Relaxed structures: Hf2Zr3NbN6

In Hf2Zr3NbN6, one Nb atom in 4 was replaced by V, Ta or W. All runs used one cell of 48 atoms, in which the atoms and the lattice relaxed.

V substituting for Nb in Hf2Zr3NbN6 (P3m1), 1 in 4, relaxed in PBEsol:
{"group": "P3m1", "cell": {"a": 6.215, "c": 16.278}, "sites": [["Hf", "1a", 0, 0, 0.5848], ["Hf", "1b", "1/3", "2/3", 0.083], ["Hf", "3d", 0.3322, 0.1661, 0.0822], ["Hf", "3d", 0.5001, 0.0002, 0.5848], ["N", "1c", "2/3", "1/3", 0.1635], ["N", "1c", "2/3", "1/3", 0.3324], ["N", "1c", "2/3", "1/3", 0.502], ["N", "1c", "2/3", "1/3", 0.6668], ["N", "1c", "2/3", "1/3", 0.8383], ["N", "1c", "2/3", "1/3", 0.9967], ["N", "3d", 0.1645, 0.329, 0.9961], ["N", "3d", 0.1646, 0.3292, 0.839], ["N", "3d", 0.1667, 0.3334, 0.6669], ["N", "3d", 0.1667, 0.3334, 0.3325], ["N", "3d", 0.1667, 0.3335, 0.502], ["N", "3d", 0.1668, 0.3336, 0.1635], ["Nb", "3d", 0.0018, 0.5009, 0.917], ["V", "1a", 0, 0, 0.9167], ["Zr", "1a", 0, 0, 0.2482], ["Zr", "1b", "1/3", "2/3", 0.417], ["Zr", "1b", "1/3", "2/3", 0.7502], ["Zr", "3d", 0.3323, 0.1662, 0.7509], ["Zr", "3d", 0.3332, 0.1666, 0.417], ["Zr", "3d", 0.5001, 0.0002, 0.2482]]}

Ta substituting for Nb in Hf2Zr3NbN6 (P3m1), 1 in 4, relaxed in PBEsol:
{"group": "P3m1", "cell": {"a": 6.225, "c": 16.324}, "sites": [["Hf", "1a", 0, 0, 0.5842], ["Hf", "1b", "1/3", "2/3", 0.0832], ["Hf", "3d", 0.0001, 0.5001, 0.5841], ["Hf", "3d", 0.3336, 0.1668, 0.0839], ["N", "1c", "2/3", "1/3", 0.1643], ["N", "1c", "2/3", "1/3", 0.3327], ["N", "1c", "2/3", "1/3", 0.5017], ["N", "1c", "2/3", "1/3", 0.666], ["N", "1c", "2/3", "1/3", 0.8375], ["N", "1c", "2/3", "1/3", 0.9976], ["N", "3d", 0.165, 0.33, 0.8379], ["N", "3d", 0.165, 0.3301, 0.9972], ["N", "3d", 0.1666, 0.3332, 0.5017], ["N", "3d", 0.1666, 0.3332, 0.3327], ["N", "3d", 0.1668, 0.3337, 0.1641], ["N", "3d", 0.1669, 0.3337, 0.6662], ["Nb", "3d", 0.5008, 0.0015, 0.917], ["Ta", "1a", 0, 0, 0.9169], ["Zr", "1a", 0, 0, 0.2488], ["Zr", "1b", "1/3", "2/3", 0.417], ["Zr", "1b", "1/3", "2/3", 0.7499], ["Zr", "3d", 0.0001, 0.5001, 0.2489], ["Zr", "3d", 0.3334, 0.1667, 0.417], ["Zr", "3d", 0.3335, 0.1668, 0.7492]]}

W substituting for Nb in Hf2Zr3NbN6 (P3m1), 1 in 4, relaxed in PBEsol:
{"group": "P3m1", "cell": {"a": 6.209, "c": 16.37}, "sites": [["Hf", "1a", 0, 0, 0.5841], ["Hf", "1b", "1/3", "2/3", 0.0843], ["Hf", "3d", 0.0001, 0.5001, 0.5839], ["Hf", "3d", 0.3337, 0.1668, 0.0847], ["N", "1c", "2/3", "1/3", 0.1647], ["N", "1c", "2/3", "1/3", 0.3327], ["N", "1c", "2/3", "1/3", 0.5018], ["N", "1c", "2/3", "1/3", 0.6657], ["N", "1c", "2/3", "1/3", 0.8378], ["N", "1c", "2/3", "1/3", 0.9972], ["N", "3d", 0.1631, 0.3262, 0.9962], ["N", "3d", 0.1634, 0.3268, 0.8388], ["N", "3d", 0.1666, 0.3332, 0.3327], ["N", "3d", 0.1666, 0.3332, 0.5018], ["N", "3d", 0.167, 0.334, 0.666], ["N", "3d", 0.1671, 0.3343, 0.1642], ["Nb", "3d", 0.5005, 0.0009, 0.917], ["W", "1a", 0, 0, 0.9167], ["Zr", "1a", 0, 0, 0.2488], ["Zr", "1b", "1/3", "2/3", 0.417], ["Zr", "1b", "1/3", "2/3", 0.7489], ["Zr", "3d", 0.0001, 0.5, 0.2491], ["Zr", "3d", 0.3334, 0.1667, 0.417], ["Zr", "3d", 0.3336, 0.1668, 0.7485]]}
